Relaxed structures: ZrNi2Ga

Films of ZrNi2Ga with (110) faces were cut to different thicknesses. Each has the bulk's composition, and bare surfaces. The in-plane lattice was held at the bulk's, and all atoms relaxed.

ZrNi2Ga (Fm-3m), relaxed in BEEF-vdW (VASP):
{"group": "Fm-3m", "cell": {"a": 6.136}, "sites": [["Ga", "4b", 0, 0, 0.5], ["Ni", "8c", 0.25, 0.25, 0.25], ["Zr", "4a", 0, 0, 0]]}

ZrNi2Ga (Fm-3m), relaxed in r2SCAN+SOC (our DFT code):
{"group": "Fm-3m", "cell": {"a": 6.063}, "sites": [["Ga", "4b", 0, 0, 0.5], ["Ni", "8c", 0.25, 0.25, 0.25], ["Zr", "4a", 0, 0, 0]]}

The (110) surface of ZrNi2Ga (Fm-3m), 4.3 Å film, relaxed in r2SCAN (our DFT code):
8
Lattice="4.287 0 0 0 6.0627 0 0 0 15.1331" pbc="T T F"
Zr 2.144 3.031 6.355
Ga 2.144 0 6.636
Ni 0 1.317 6.696
Ni 0 4.746 6.696
Ni 2.144 1.715 8.437
Ni 2.144 4.348 8.437
Ga 0 3.031 8.497
Zr 0 0 8.779

The (110) surface of ZrNi2Ga (Fm-3m), 4.3 Å film, relaxed in PBEsol (our DFT code):
8
Lattice="4.266 0 0 0 6.033 0 0 0 15.1331" pbc="T T F"
Zr 2.133 3.016 6.36
Ga 2.133 0 6.628
Ni 0 1.32 6.699
Ni 0 4.713 6.699
Ni 2.133 1.697 8.434
Ni 2.133 4.336 8.434
Ga 0 3.016 8.505
Zr 0 0 8.773

The (110) surface of ZrNi2Ga (Fm-3m), 4.3 Å film, relaxed in BEEF-vdW (VASP):
8
Lattice="4.3385 0 0 0 6.1356 0 0 0 15.1331" pbc="T T F"
Zr 2.169 3.068 6.391
Ga 2.169 0 6.595
Ni 0 1.36 6.64
Ni 0 4.776 6.64
Ni 2.169 1.708 8.494
Ga 0 3.068 8.538
Ni 2.169 4.428 8.494
Zr 0 0 8.742

The (110) surface of ZrNi2Ga (Fm-3m), 4.3 Å film, relaxed in r2SCAN+SOC (our DFT code):
8
Lattice="4.2871 0 0 0 6.0629 0 0 0 15.1331" pbc="T T F"
Zr 2.144 3.031 6.355
Ga 2.144 0 6.636
Ni 0 1.316 6.696
Ni 0 4.746 6.696
Ni 2.144 1.715 8.437
Ni 2.144 4.348 8.437
Ga 0 3.031 8.497
Zr 0 0 8.778

The (110) surface of ZrNi2Ga (Fm-3m), 6.4 Å film, relaxed in r2SCAN (our DFT code):
12
Lattice="4.287 0 0 0 6.0627 0 0 0 17.2662" pbc="T T F"
Zr 2.144 3.031 6.414
Ga 2.144 0 6.576
Ni 0 1.443 6.625
Ni 0 4.619 6.625
Zr 0 0 8.633
Ni 2.144 1.699 8.633
Ga 0 3.031 8.633
Ni 2.144 4.364 8.633
Ni 0 1.443 10.641
Ni 0 4.619 10.641
Ga 2.144 0 10.69
Zr 2.144 3.031 10.852

The (110) surface of ZrNi2Ga (Fm-3m), 6.4 Å film, relaxed in PBEsol (our DFT code):
12
Lattice="4.266 0 0 0 6.033 0 0 0 17.2662" pbc="T T F"
Zr 2.133 3.016 6.422
Ga 2.133 0 6.589
Ni 0 1.438 6.63
Ni 0 4.595 6.63
Zr 0 0 8.633
Ni 2.133 1.69 8.633
Ga 0 3.016 8.633
Ni 2.133 4.343 8.633
Ni 0 1.438 10.636
Ni 0 4.595 10.636
Ga 2.133 0 10.677
Zr 2.133 3.016 10.844

The (110) surface of ZrNi2Ga (Fm-3m), 6.4 Å film, relaxed in BEEF-vdW (VASP):
12
Lattice="4.3385 0 0 0 6.1356 0 0 0 17.2662" pbc="T T F"
Zr 2.169 3.068 6.403
Ga 2.169 0 6.534
Ni 0 1.465 6.57
Ni 0 4.671 6.57
Zr 0 0 8.633
Ni 2.169 1.711 8.633
Ga 0 3.068 8.633
Ni 2.169 4.424 8.633
Ga 2.169 0 10.732
Ni 0 1.465 10.696
Ni 0 4.671 10.696
Zr 2.169 3.068 10.863

The (110) surface of ZrNi2Ga (Fm-3m), 6.4 Å film, relaxed in r2SCAN+SOC (our DFT code):
12
Lattice="4.2871 0 0 0 6.0629 0 0 0 17.2662" pbc="T T F"
Zr 2.144 3.031 6.414
Ga 2.144 0 6.577
Ni 0 1.443 6.625
Ni 0 4.619 6.625
Zr 0 0 8.633
Ni 2.144 1.698 8.633
Ga 0 3.031 8.633
Ni 2.144 4.365 8.633
Ni 0 1.443 10.641
Ni 0 4.619 10.641
Ga 2.144 0 10.69
Zr 2.144 3.031 10.852

The (110) surface of ZrNi2Ga (Fm-3m), 8.5 Å film, relaxed in r2SCAN (our DFT code):
16
Lattice="4.287 0 0 0 6.0627 0 0 0 19.3992" pbc="T T F"
Zr 2.144 3.031 6.292
Ga 2.144 0 6.527
Ni 0 1.39 6.64
Ni 0 4.673 6.64
Ni 2.144 1.671 8.42
Ni 2.144 4.391 8.42
Ga 0 3.031 8.559
Zr 0 0 8.731
Zr 2.144 3.031 10.669
Ga 2.144 0 10.84
Ni 0 1.36 10.979
Ni 0 4.703 10.979
Ni 2.144 1.641 12.759
Ni 2.144 4.422 12.759
Ga 0 3.031 12.872
Zr 0 0 13.107

The (110) surface of ZrNi2Ga (Fm-3m), 8.5 Å film, relaxed in PBEsol (our DFT code):
16
Lattice="4.266 0 0 0 6.033 0 0 0 19.3992" pbc="T T F"
Zr 2.133 3.016 6.311
Ga 2.133 0 6.541
Ni 0 1.394 6.654
Ni 0 4.639 6.654
Ni 2.133 1.659 8.435
Ni 2.133 4.374 8.435
Ga 0 3.016 8.586
Zr 0 0 8.73
Zr 2.133 3.016 10.669
Ga 2.133 0 10.813
Ni 0 1.357 10.964
Ni 0 4.676 10.964
Ni 2.133 1.623 12.745
Ni 2.133 4.41 12.745
Ga 0 3.016 12.858
Zr 0 0 13.089

The (110) surface of ZrNi2Ga (Fm-3m), 8.5 Å film, relaxed in BEEF-vdW (VASP):
16
Lattice="4.3385 0 0 0 6.1356 0 0 0 19.3992" pbc="T T F"
Zr 2.169 3.068 6.292
Ga 2.169 0 6.47
Ni 0 1.438 6.577
Ni 0 4.698 6.577
Ni 2.169 1.668 8.45
Ni 2.169 4.467 8.45
Ga 0 3.068 8.582
Zr 0 0 8.69
Zr 2.169 3.068 10.709
Ga 2.169 0 10.817
Ni 0 1.399 10.949
Ni 0 4.736 10.949
Ni 2.169 1.63 12.822
Ni 2.169 4.506 12.822
Ga 0 3.068 12.929
Zr 0 0 13.107

The (110) surface of ZrNi2Ga (Fm-3m), 8.5 Å film, relaxed in r2SCAN+SOC (our DFT code):
16
Lattice="4.2871 0 0 0 6.0629 0 0 0 19.3992" pbc="T T F"
Zr 2.144 3.031 6.292
Ga 2.144 0 6.527
Ni 0 1.39 6.64
Ni 0 4.673 6.64
Ni 2.144 1.671 8.421
Ni 2.144 4.392 8.421
Ga 0 3.031 8.559
Zr 0 0 8.73
Zr 2.144 3.031 10.669
Ga 2.144 0 10.84
Ni 0 1.36 10.978
Ni 0 4.703 10.978
Ni 2.144 1.641 12.76
Ni 2.144 4.422 12.76
Ga 0 3.031 12.872
Zr 0 0 13.107

The (110) surface of ZrNi2Ga (Fm-3m), 10.7 Å film, relaxed in r2SCAN (our DFT code):
20
Lattice="4.287 0 0 0 6.0627 0 0 0 21.5323" pbc="T T F"
Zr 2.144 3.031 6.346
Ga 2.144 0 6.534
Ni 0 1.402 6.615
Ni 0 4.661 6.615
Ni 2.144 1.66 8.504
Ni 2.144 4.402 8.504
Ga 0 3.031 8.553
Zr 0 0 8.674
Ga 2.144 0 10.766
Ni 0 1.526 10.766
Zr 2.144 3.031 10.766
Ni 0 4.537 10.766
Zr 0 0 12.858
Ni 2.144 1.66 13.028
Ga 0 3.031 12.98
Ni 2.144 4.402 13.028
Ni 0 1.402 14.917
Ni 0 4.661 14.917
Ga 2.144 0 14.998
Zr 2.144 3.031 15.186

The (110) surface of ZrNi2Ga (Fm-3m), 10.7 Å film, relaxed in PBEsol (our DFT code):
20
Lattice="4.266 0 0 0 6.033 0 0 0 21.5323" pbc="T T F"
Zr 2.133 3.016 6.368
Ga 2.133 0 6.553
Ni 0 1.4 6.631
Ni 0 4.633 6.631
Ni 2.133 1.649 8.517
Ni 2.133 4.384 8.517
Ga 0 3.016 8.571
Zr 0 0 8.682
Ga 2.133 0 10.766
Ni 0 1.519 10.766
Zr 2.133 3.016 10.766
Ni 0 4.514 10.766
Zr 0 0 12.85
Ni 2.133 1.649 13.015
Ga 0 3.016 12.962
Ni 2.133 4.384 13.015
Ni 0 1.4 14.901
Ni 0 4.633 14.901
Ga 2.133 0 14.979
Zr 2.133 3.016 15.165

The (110) surface of ZrNi2Ga (Fm-3m), 10.7 Å film, relaxed in BEEF-vdW (VASP):
20
Lattice="4.3385 0 0 0 6.1356 0 0 0 21.5323" pbc="T T F"
Zr 2.169 3.068 6.323
Ga 2.169 0 6.462
Ni 0 1.431 6.534
Ni 0 4.704 6.534
Ni 2.169 1.663 8.498
Ga 0 3.068 8.534
Ni 2.169 4.472 8.498
Zr 0 0 8.638
Ga 2.169 0 10.766
Ni 0 1.541 10.766
Zr 2.169 3.068 10.766
Ni 0 4.594 10.766
Zr 0 0 12.894
Ni 2.169 1.663 13.034
Ga 0 3.068 12.998
Ni 2.169 4.472 13.034
Ni 0 1.431 14.999
Ni 0 4.704 14.999
Ga 2.169 0 15.07
Zr 2.169 3.068 15.209

The (110) surface of ZrNi2Ga (Fm-3m), 10.7 Å film, relaxed in r2SCAN+SOC (our DFT code):
20
Lattice="4.2871 0 0 0 6.0629 0 0 0 21.5323" pbc="T T F"
Zr 2.144 3.031 6.347
Ga 2.144 0 6.534
Ni 0 1.402 6.614
Ni 0 4.661 6.614
Ni 2.144 1.66 8.504
Ni 2.144 4.403 8.504
Ga 0 3.031 8.553
Zr 0 0 8.674
Ga 2.144 0 10.766
Ni 0 1.525 10.766
Zr 2.144 3.031 10.766
Ni 0 4.538 10.766
Zr 0 0 12.859
Ni 2.144 1.66 13.028
Ga 0 3.031 12.98
Ni 2.144 4.403 13.028
Ni 0 1.402 14.918
Ni 0 4.661 14.918
Ga 2.144 0 14.998
Zr 2.144 3.031 15.186
